Monoclinic In4AlSbAs4 from first principles

This crystal was modelled from In4AlPAs4 (Cm; itself made from InAs by substitution) by replacing P by Sb.

How was it computed?
r2SCAN: meta-GGA DFT (VASP), gave the structure
mBJ: DFT with a model potential (VASP), at the r2SCAN geometry
PBEsol: plane-wave DFT (VASP), relaxed for itself

Computing times, on virtual CPUs of a shared Intel Xeon server
Method | k-points | One run
r2SCAN (VASP) | 7×7×7 | not given
r2SCAN (GPAW) | 7×7×7 | 18 min on 8 CPUs
PBEsol (VASP) | 7×7×7 | not given
mBJ (VASP) | 7×7×7 | not given
One run is the wall time to compute the 10-atom cell from scratch, at fixed geometry with those k-points, plus any analysis of its bands, orbitals and charges, which differs between methods.

What does the calculation predict?
Band gap (eV): r2SCAN gives 0.38, mBJ gives 0.77, PBEsol gives 0.00
Formation energy (eV/atom): r2SCAN gives −0.386, PBEsol gives −0.196
Volume per atom (Å³): r2SCAN gives 28.58, PBEsol gives 28.34
Harmonic-mean electron mass (m_e): r2SCAN gives 0.030

In r2SCAN the gap is direct; the valence edge is mainly As p and Sb p; the conduction edge is mainly In s and As s. The tight-binding model GFN1-xTB has no result, as it failed a test of convergence.

What is known of its stability?
At 0 K, the machine-learned potential SevenNet-l3i5 finds no imaginary vibration in a supercell of 80 atoms.

Where are the atoms?
data_In4AlSbAs4
_symmetry_space_group_name_H-M 'Cm'
_symmetry_Int_Tables_number 8
_cell_length_a 14.302
_cell_length_b 4.333
_cell_length_c 10.574
_cell_angle_alpha 90
_cell_angle_beta 119.27
_cell_angle_gamma 90
loop_
_atom_site_label
_atom_site_fract_x
_atom_site_fract_y
_atom_site_fract_z
Al1 0.8094 0 0.9672
Sb1 0.2085 0 0.8159
As1 0.9925 0 0.0007
As2 0.8004 0 0.1939
As3 0.6001 0 0.395
As4 0.3989 0 0.5948
In1 0.5988 0 0.144
In2 0.4001 0 0.3454
In3 0.1994 0 0.5435
In4 0.9921 0 0.7496